Relaxed structures: Ba3Sn2O7

In Ba3Sn2O7, one Sn atom in 4 was replaced by Cr, Nb or Ta. All runs used one cell of 24 atoms, in which the atoms and the lattice relaxed.

Cr substituting for Sn in Ba3Sn2O7 (I4/mmm), 1 in 4, spin-polarized, relaxed in r2SCAN:
24
Lattice="-4.1045 4.1045 0 -4.1051 -4.1051 0 2.0526 2.0526 10.7032" pbc="T T T"
O -4.104 -2.047 2.025
O -6.151 0.001 2.025
O -2.059 -0.001 2.025
O -4.106 2.046 2.025
Sn -2.052 2.052 2.019
Sn -2.053 -2.053 2.055
Ba -4.105 0 3.977
Ba 0 0 3.969
O -2.053 -2.053 4.119
O -2.052 2.052 4.1
O 0 0 6.608
Ba -2.053 -2.053 6.803
O -4.105 0 6.791
Ba -2.052 2.052 6.796
Cr -4.105 0 8.637
Sn 0 0 8.645
O -2.11 0.006 8.661
O -4.098 1.994 8.661
O -0.006 2.11 8.661
O -1.994 4.098 8.661
Ba -2.053 -2.053 10.64
O -4.105 0 10.62
Ba -2.052 2.052 10.64
O 0 0 10.681

Cr substituting for Sn in Ba3Sn2O7 (I4/mmm), 1 in 4, spin-polarized, relaxed in PBEsol:
24
Lattice="-4.0902 4.0902 0 -4.0905 -4.0905 0 2.0452 2.0452 10.6075" pbc="T T T"
O -4.09 -2.038 2.013
O -6.128 0 2.013
O -2.052 -0.001 2.013
O -4.091 2.038 2.013
Sn -2.045 2.045 2.011
Sn -2.045 -2.045 2.051
Ba -4.09 0 3.948
Ba 0 0 3.933
O -2.045 -2.045 4.115
O -2.045 2.045 4.093
O 0 0 6.518
Ba -2.045 -2.045 6.747
O -4.09 0 6.714
Ba -2.045 2.045 6.738
Cr -4.09 0 8.551
O -2.11 0 8.577
Sn 0 0 8.553
O -4.09 1.98 8.577
O 0 2.11 8.577
O -1.98 4.09 8.577
Ba -2.045 -2.045 10.537
O -4.09 0 10.513
Ba -2.045 2.045 10.539
O 0 0 10.584

Nb substituting for Sn in Ba3Sn2O7 (I4/mmm), 1 in 4, spin-polarized, relaxed in r2SCAN:
24
Lattice="-4.1641 4.1641 0 -4.1639 -4.1639 0 2.082 2.082 10.7389" pbc="T T T"
O -4.167 -2.078 2.037
O -6.242 -0.003 2.037
O -2.086 0.003 2.037
O -4.161 2.078 2.037
Sn -2.082 -2.082 2.066
Sn -2.082 2.082 2.073
Ba -4.164 0 3.955
Ba 0 0 3.978
O -2.082 -2.082 4.135
O -2.082 2.082 4.142
O 0 0 6.605
O -4.164 0 6.701
Ba -2.082 -2.082 6.788
Ba -2.082 2.082 6.789
Nb -4.164 0 8.665
O -2.076 -0.001 8.688
Sn 0 0 8.665
O -4.165 2.088 8.688
O 0.001 2.076 8.688
O -2.088 4.165 8.688
Ba -2.082 -2.082 10.726
O -4.164 0 10.703
O 0 0 10.732
Ba -2.082 2.082 10.722

Nb substituting for Sn in Ba3Sn2O7 (I4/mmm), 1 in 4, spin-polarized, relaxed in PBEsol:
24
Lattice="-4.1502 4.1502 0 -4.1502 -4.1502 0 2.0751 2.0751 10.7561" pbc="T T T"
Ba -4.15 0 0.027
Ba 0 0 0.029
O -4.156 -2.073 2.036
O -6.223 -0.005 2.036
O -2.078 0.005 2.036
O -4.145 2.073 2.036
Sn -2.075 -2.075 2.108
Sn -2.075 2.075 2.121
Ba -4.15 0 3.974
Ba 0 0 3.991
O -2.075 -2.075 4.222
O -2.075 2.075 4.232
O 0 0 6.619
O -4.15 0 6.691
Ba -2.075 -2.075 6.783
Ba -2.075 2.075 6.786
Nb -4.15 0 8.673
O -2.116 -0.001 8.667
Sn 0 0 8.664
O -4.151 2.034 8.667
O 0.001 2.116 8.667
O -2.034 4.151 8.667
O -4.15 0 10.654
O 0 0 10.688

Ta substituting for Sn in Ba3Sn2O7 (I4/mmm), 1 in 4, relaxed in r2SCAN:
24
Lattice="-4.1676 4.1676 0 -4.1679 -4.1679 0 2.0839 2.0839 10.9387" pbc="T T T"
Ba -4.168 0 0.069
Ba 0 0 0.07
O -4.181 -2.084 2.075
O -6.251 -0.013 2.075
O -2.084 0.013 2.075
O -4.155 2.083 2.075
Sn -2.084 -2.084 2.156
Sn -2.084 2.084 2.182
Ba -4.168 0 4.051
Ba 0 0 4.057
O -2.084 -2.084 4.291
O -2.084 2.084 4.307
O -4.168 0 6.819
O 0 0 6.779
Ba -2.084 -2.084 6.871
Ba -2.084 2.084 6.876
Ta -4.168 0 8.828
O -2.155 0 8.797
Sn 0 0 8.814
O -4.168 2.013 8.797
O 0 2.155 8.797
O -2.013 4.168 8.797
O -4.168 0 10.789
O 0 0 10.821

Ta substituting for Sn in Ba3Sn2O7 (I4/mmm), 1 in 4, relaxed in PBEsol:
24
Lattice="-4.1566 4.1566 0 -4.1571 -4.1571 0 2.0785 2.0785 10.8305" pbc="T T T"
Ba -4.157 0 0.072
Ba 0 0 0.072
O -4.169 -2.078 2.054
Sn -2.079 -2.079 2.144
O -6.235 -0.012 2.054
O -2.079 0.012 2.054
O -4.145 2.078 2.054
Sn -2.078 2.078 2.165
Ba -4.157 0 4.012
Ba 0 0 4.018
O -2.079 -2.079 4.274
O -2.078 2.078 4.288
O -4.157 0 6.726
O 0 0 6.676
Ba -2.079 -2.079 6.81
Ba -2.078 2.078 6.815
Ta -4.157 0 8.731
O -2.152 -0.001 8.702
Sn 0 0 8.716
O -4.157 2.005 8.702
O 0.001 2.152 8.702
O -2.005 4.157 8.702
O -4.157 0 10.697
O 0 0 10.726
